Relaxed structures: Hf4ZrS8Te2

In Hf4ZrS8Te2, one S atom in 24 (site 2 of 8) was replaced by As or Se. All runs used one cell of 45 atoms, in which the atoms and the lattice relaxed.

Hf4ZrS8Te2 (P3m1), relaxed in HSE06+D3(BJ):
{"group": "P3m1", "cell": {"a": 3.648, "c": 29.349}, "sites": [["Hf", "1a", 0, 0, 0.1934], ["Hf", "1a", 0, 0, 0.4078], ["Hf", "1a", 0, 0, 0.5999], ["Hf", "1a", 0, 0, 0.7921], ["S", "1b", "1/3", "2/3", 0.0535], ["S", "1b", "1/3", "2/3", 0.4561], ["S", "1b", "1/3", "2/3", 0.6483], ["S", "1b", "1/3", "2/3", 0.8407], ["S", "1c", "2/3", "1/3", 0.1474], ["S", "1c", "2/3", "1/3", 0.3591], ["S", "1c", "2/3", "1/3", 0.5515], ["S", "1c", "2/3", "1/3", 0.7438], ["Te", "1b", "1/3", "2/3", 0.2587], ["Te", "1c", "2/3", "1/3", 0.9408], ["Zr", "1a", 0, 0, 0.007]]}

As substituting for S (site 2 of 8) in Hf4ZrS8Te2 (P3m1), 1 in 24, relaxed in r2SCAN+D3(BJ):
{"group": "P31m", "cell": {"a": 6.407, "c": 30.266}, "sites": [["As", "1a", 0, 0, 0.3485], ["Hf", "3c", 0, 0.3333, 0.5907], ["Hf", "3c", 0, 0.3333, 0.8062], ["Hf", "3c", 0, 0.3334, 0.2097], ["Hf", "3c", 0, 0.3335, 0.4004], ["S", "1a", 0, 0, 0.1626], ["S", "1a", 0, 0, 0.5448], ["S", "1a", 0, 0, 0.9486], ["S", "2b", "1/3", "2/3", 0.1628], ["S", "2b", "1/3", "2/3", 0.3541], ["S", "2b", "1/3", "2/3", 0.5448], ["S", "2b", "1/3", "2/3", 0.9486], ["S", "3c", 0, 0.6666, 0.6376], ["S", "3c", 0, 0.6667, 0.8501], ["S", "3c", 0, 0.6675, 0.2556], ["S", "3c", 0, 0.6685, 0.4472], ["Te", "1a", 0, 0, 0.7429], ["Te", "2b", "1/3", "2/3", 0.7429], ["Te", "3c", 0, 0.6666, 0.0579], ["Zr", "3c", 0, 0.3333, 0.9933]]}

As substituting for S (site 2 of 8) in Hf4ZrS8Te2 (P3m1), 1 in 24, relaxed in rVV10:
{"group": "P31m", "cell": {"a": 6.471, "c": 30.254}, "sites": [["As", "1a", 0, 0, 0.3476], ["Hf", "3c", 0, 0.3333, 0.5904], ["Hf", "3c", 0, 0.3333, 0.8063], ["Hf", "3c", 0, 0.3334, 0.2098], ["Hf", "3c", 0, 0.3336, 0.4008], ["S", "1a", 0, 0, 0.1621], ["S", "1a", 0, 0, 0.5439], ["S", "1a", 0, 0, 0.9478], ["S", "2b", "1/3", "2/3", 0.1622], ["S", "2b", "1/3", "2/3", 0.3537], ["S", "2b", "1/3", "2/3", 0.5439], ["S", "2b", "1/3", "2/3", 0.9478], ["S", "3c", 0, 0.6666, 0.6381], ["S", "3c", 0, 0.6667, 0.8508], ["S", "3c", 0, 0.6678, 0.2565], ["S", "3c", 0, 0.6685, 0.4482], ["Te", "1a", 0, 0, 0.7417], ["Te", "2b", "1/3", "2/3", 0.7417], ["Te", "3c", 0, 0.6666, 0.0588], ["Zr", "3c", 0, 0.3333, 0.993]]}

As substituting for S (site 2 of 8) in Hf4ZrS8Te2 (P3m1), 1 in 24, relaxed in HSE06+D3(BJ):
{"group": "P31m", "cell": {"a": 6.331, "c": 29.136}, "sites": [["As", "1a", 0, 0, 0.3456], ["Hf", "3c", 0, 0.3333, 0.5911], ["Hf", "3c", 0, 0.3333, 0.8062], ["Hf", "3c", 0, 0.3334, 0.2091], ["Hf", "3c", 0, 0.3337, 0.3999], ["S", "1a", 0, 0, 0.1597], ["S", "1a", 0, 0, 0.5431], ["S", "1a", 0, 0, 0.9473], ["S", "2b", "1/3", "2/3", 0.1599], ["S", "2b", "1/3", "2/3", 0.3513], ["S", "2b", "1/3", "2/3", 0.5431], ["S", "2b", "1/3", "2/3", 0.9473], ["S", "3c", 0, 0.6666, 0.6404], ["S", "3c", 0, 0.6667, 0.8525], ["S", "3c", 0, 0.6679, 0.449], ["S", "3c", 0, 0.6684, 0.2572], ["Te", "1a", 0, 0, 0.7405], ["Te", "2b", "1/3", "2/3", 0.7405], ["Te", "3c", 0, 0.6666, 0.0605], ["Zr", "3c", 0, 0.3333, 0.9939]]}

Se substituting for S (site 2 of 8) in Hf4ZrS8Te2 (P3m1), 1 in 24, relaxed in r2SCAN+D3(BJ):
{"group": "P31m", "cell": {"a": 6.401, "c": 30.54}, "sites": [["Hf", "3c", 0, 0.3333, 0.2077], ["Hf", "3c", 0, 0.3333, 0.5922], ["Hf", "3c", 0, 0.3333, 0.8066], ["Hf", "3c", 0, 0.3368, 0.4018], ["S", "1a", 0, 0, 0.1615], ["S", "1a", 0, 0, 0.5463], ["S", "1a", 0, 0, 0.9478], ["S", "2b", "1/3", "2/3", 0.1615], ["S", "2b", "1/3", "2/3", 0.3555], ["S", "2b", "1/3", "2/3", 0.5463], ["S", "2b", "1/3", "2/3", 0.9478], ["S", "3c", 0, 0.6663, 0.2537], ["S", "3c", 0, 0.6667, 0.6385], ["S", "3c", 0, "2/3", 0.8502], ["S", "3c", 0, 0.6693, 0.4476], ["Se", "1a", 0, 0, 0.3498], ["Te", "1a", 0, 0, 0.7438], ["Te", "2b", "1/3", "2/3", 0.7438], ["Te", "3c", 0, 0.6667, 0.0563], ["Zr", "3c", 0, "1/3", 0.9923]]}

Se substituting for S (site 2 of 8) in Hf4ZrS8Te2 (P3m1), 1 in 24, relaxed in rVV10:
{"group": "P31m", "cell": {"a": 6.467, "c": 30.463}, "sites": [["Hf", "3c", 0, "1/3", 0.8066], ["Hf", "3c", 0, 0.3333, 0.5917], ["Hf", "3c", 0, 0.3333, 0.2082], ["Hf", "3c", 0, 0.337, 0.4019], ["S", "1a", 0, 0, 0.1612], ["S", "1a", 0, 0, 0.5451], ["S", "1a", 0, 0, 0.9473], ["S", "2b", "1/3", "2/3", 0.1612], ["S", "2b", "1/3", "2/3", 0.3548], ["S", "2b", "1/3", "2/3", 0.5451], ["S", "2b", "1/3", "2/3", 0.9473], ["S", "3c", 0, 0.6662, 0.2549], ["S", "3c", 0, 0.6667, 0.6388], ["S", "3c", 0, "2/3", 0.8508], ["S", "3c", 0, 0.6694, 0.4484], ["Se", "1a", 0, 0, 0.3488], ["Te", "1a", 0, 0, 0.7424], ["Te", "2b", "1/3", "2/3", 0.7424], ["Te", "3c", 0, 0.6667, 0.0576], ["Zr", "3c", 0, "1/3", 0.9922]]}

Se substituting for S (site 2 of 8) in Hf4ZrS8Te2 (P3m1), 1 in 24, relaxed in HSE06+D3(BJ):
{"group": "P31m", "cell": {"a": 6.325, "c": 29.431}, "sites": [["Hf", "3c", 0, 0.3333, 0.2068], ["Hf", "3c", 0, "1/3", 0.8066], ["Hf", "3c", 0, 0.3333, 0.5929], ["Hf", "3c", 0, 0.3367, 0.4016], ["S", "1a", 0, 0, 0.1585], ["S", "1a", 0, 0, 0.5448], ["S", "1a", 0, 0, 0.9464], ["S", "2b", "1/3", "2/3", 0.1584], ["S", "2b", "1/3", "2/3", 0.353], ["S", "2b", "1/3", "2/3", 0.5448], ["S", "2b", "1/3", "2/3", 0.9464], ["S", "3c", 0, 0.6661, 0.255], ["S", "3c", 0, 0.6667, 0.6414], ["S", "3c", 0, "2/3", 0.8525], ["S", "3c", 0, 0.6691, 0.4495], ["Se", "1a", 0, 0, 0.3474], ["Te", "1a", 0, 0, 0.7415], ["Te", "2b", "1/3", "2/3", 0.7415], ["Te", "3c", 0, "2/3", 0.0587], ["Zr", "3c", 0, "1/3", 0.9927]]}
